Relaxed structures: Cd2AsBr

In Cd2AsBr, one Cd atom in 18 (4-fold site) was replaced by Ga, Sb or Au. All runs used one cell of 36 atoms, in which the atoms and the lattice relaxed.

Cd2AsBr (P3m1), relaxed in PBEsol:
{"group": "P3m1", "cell": {"a": 4.44, "c": 7.138}, "sites": [["As", "1b", "1/3", "2/3", 0.4041], ["Br", "1a", 0, 0, 0.8699], ["Cd", "1a", 0, 0, 0.4276], ["Cd", "1b", "1/3", "2/3", 0.0501]]}

Ga substituting for Cd (4-fold site) in Cd2AsBr (P3m1), 1 in 18, relaxed in PBEsol:
{"group": "R3m", "cell": {"a": 13.182, "c": 21.88}, "sites": [["As", "3a", 0, 0, 0.3044], ["As", "3a", 0, 0, 0.5289], ["As", "3a", 0, 0, 0.9137], ["As", "18c", 0.0012, 0.3316, 0.2449], ["Br", "9b", 0.2005, 0.4009, 0.0721], ["Br", "9b", 0.209, 0.4181, 0.7286], ["Br", "9b", 0.2164, 0.1082, 0.7366], ["Cd", "3a", 0, 0, 0.1667], ["Cd", "3a", 0, 0, 0.7977], ["Cd", "9b", 0.2173, 0.1086, 0.5643], ["Cd", "9b", 0.2186, 0.1093, 0.2681], ["Cd", "9b", 0.2209, 0.4418, 0.59], ["Cd", "18c", 0.0041, 0.3518, 0.4629], ["Ga", "3a", 0, 0, 0.4177]]}

Sb substituting for Cd (4-fold site) in Cd2AsBr (P3m1), 1 in 18, spin-polarized, relaxed in PBEsol:
{"group": "R3m", "cell": {"a": 13.24, "c": 21.838}, "sites": [["As", "3a", 0, 0, 0.3012], ["As", "3a", 0, 0, 0.5424], ["As", "3a", 0, 0, 0.9114], ["As", "18c", 0.0002, 0.3347, 0.9102], ["Br", "9b", 0.2017, 0.4033, 0.0694], ["Br", "9b", 0.2066, 0.4132, 0.7265], ["Br", "9b", 0.2175, 0.1087, 0.7355], ["Cd", "3a", 0, 0, 0.4255], ["Cd", "3a", 0, 0, 0.795], ["Cd", "9b", 0.2171, 0.1086, 0.5721], ["Cd", "9b", 0.221, 0.4419, 0.9312], ["Cd", "9b", 0.2216, 0.4432, 0.5885], ["Cd", "18c", 0.0011, 0.3484, 0.4613], ["Sb", "3a", 0, 0, 0.1813]]}
